Rb2NaRhH6 (P-3m1)

Rb2NaRhH6 was derived from K2NaRhH6 (P-3m1) by replacing K by Rb.

How was it computed?
r2SCAN: meta-GGA DFT (our DFT code), gave the structure
HSE06: hybrid DFT (our DFT code), relaxed for itself
PBEsol: plane-wave DFT (VASP), relaxed for itself

Computing times, on virtual CPUs of a shared AMD EPYC server
Method | k-points | One run
r2SCAN (our DFT code) | 5×5×4 | 19 s on 1 CPU
PBEsol (VASP) | 5×5×4 | not given
r2SCAN (our DFT code, second run) | 5×5×4 | 41 s on 1 CPU
DD-RSH-CAM (VASP) | 3×3×3 | not given
HSE06 (our DFT code) | 3×3×3 | 31 s on 1 CPU
One run is the wall time to compute the 10-atom cell from scratch, at fixed geometry with those k-points, plus any analysis of its bands, orbitals and charges, which differs between methods. One run of DD-RSH-CAM (VASP) leaves out the run for its permittivity. Semilocal runs correct the energies, forces and stresses of HSE06 (our DFT code) for a coarse k-mesh, and a single run's time leaves them out.

The HSE06 k-mesh is coarse, which can put its gap about 0.05 eV off.

Where are the atoms?
The crystal is trigonal (P-3m1). Its primitive cell in fractional coordinates:
a, b, c = 6.067, 6.067, 5.594 Å; α, β, γ = 90°, 90°, 120°
H 0.1309 0.8691 0.6708
H 0.8691 0.1309 0.3292
H 0.1309 0.2618 0.6708
H 0.8691 0.7382 0.3292
H 0.7382 0.8691 0.6708
H 0.2618 0.1309 0.3292
Na 0 0 0
Rb 0.3333 0.6667 0.3228
Rb 0.6667 0.3333 0.6772
Rh 0 0 0.5

What does the calculation predict?
Property | Method and value
Band gap (eV) | r2SCAN gives 3.32, HSE06 gives 4.46, PBEsol gives 2.97
Formation energy (eV/atom) | r2SCAN gives −0.407, HSE06 gives −0.412, PBEsol gives −0.363
Volume per atom (Å³) | r2SCAN gives 17.83, HSE06 gives 18.12, PBEsol gives 17.57
Mean static permittivity | r2SCAN gives 5.9, PBEsol gives 6.3
Bulk modulus (GPa) | HSE06 gives 13, PBEsol gives 13
Harmonic-mean electron mass (m_e) | r2SCAN gives 0.954, HSE06 gives 0.903, PBEsol gives 0.968

In r2SCAN the gap is nearly direct; the valence edge is mainly Rh d. The hybrid DD-RSH-CAM in the program VASP disagrees on the band gap, giving 6.39 eV. BLYP in our DFT code disagrees on the volume per atom, giving 19.44 Å³.

What is known of its stability?
At 0 K, r2SCAN finds no imaginary vibration at the zone centre.